Computed properties of NaBaAgTiS4 (I-4)

This crystal was modelled from NaBaAgSnS4 (I-4) by replacing Sn by Ti.

Structure relaxed by PBEsol in the program VASP. Relaxed separately: the hybrid HSE06 (VASP), the machine-learned potential PET-OMat-S and SCAN+rVV10 (VASP).

Computing times, on virtual CPUs of a shared Intel Xeon server
Method | k-points | One run
PBEsol (VASP) | 5×5×5 | 2 min on 1 CPU
SCAN+rVV10 (VASP) | 5×5×5 | 3.5 min on 2 CPUs
DSH (VASP) | 3×3×3 | 6.4 min on 6 CPUs
HSE06 (VASP) | 3×3×3 | 2.9 min on 16 CPUs
PET-OMat-S | n/a | under 1 s on 1 CPU
One run is the wall time to compute the 8-atom cell from scratch, at fixed geometry with those k-points, plus any analysis of its bands, orbitals and charges, which differs between methods. One run of DSH (VASP) leaves out the run for its permittivity. Semilocal runs correct the energies, forces and stresses of HSE06 (VASP) for a coarse k-mesh, and a single run's time leaves them out.

The formation energy's elemental references include the S8 molecule. SCAN+rVV10 is the meta-GGA SCAN with nonlocal correlation for dispersion forces. SCAN+rVV10 typically makes a semiconductor's gap 0.8 eV too narrow. The HSE06 k-mesh is coarse, which can put its gap about 0.05 eV off.

data_NaBaAgTiS4
_symmetry_space_group_name_H-M 'I-4'
_symmetry_Int_Tables_number 82
_cell_length_a 6.921
_cell_length_b 6.921
_cell_length_c 7.975
_cell_angle_alpha 90
_cell_angle_beta 90
_cell_angle_gamma 90
loop_
_atom_site_label
_atom_site_fract_x
_atom_site_fract_y
_atom_site_fract_z
Na1 0 0 0
S1 0.2013 0.3197 0.09
Ag1 0 0 0.5
Ti1 0 0.5 0.25
Ba1 0.5 0 0.25

At 0 K, PBEsol finds almost no stiffness against one strain.

Property | PBEsol | HSE06 | PET-OMat-S | SCAN+rVV10
Band gap (eV) | 0.88 | 2.06 | n/a | 1.22
Formation energy (eV/atom) | −1.284 | −1.414 | −1.282 | −1.529
Volume per atom (Å³) | 23.88 | 24.87 | 25.32 | 24.34
Harmonic-mean electron mass (m_e) | 1.191 | 1.284 | n/a | 1.274
Harmonic-mean hole mass (m_e) | 0.67 | 0.72 | n/a | 0.74
Highest TO phonon at Γ (cm⁻¹) | 410 | n/a | 399 | n/a

In PBEsol the gap is direct; the valence edge is mainly S p and Ag d; the conduction edge is mainly Ti d.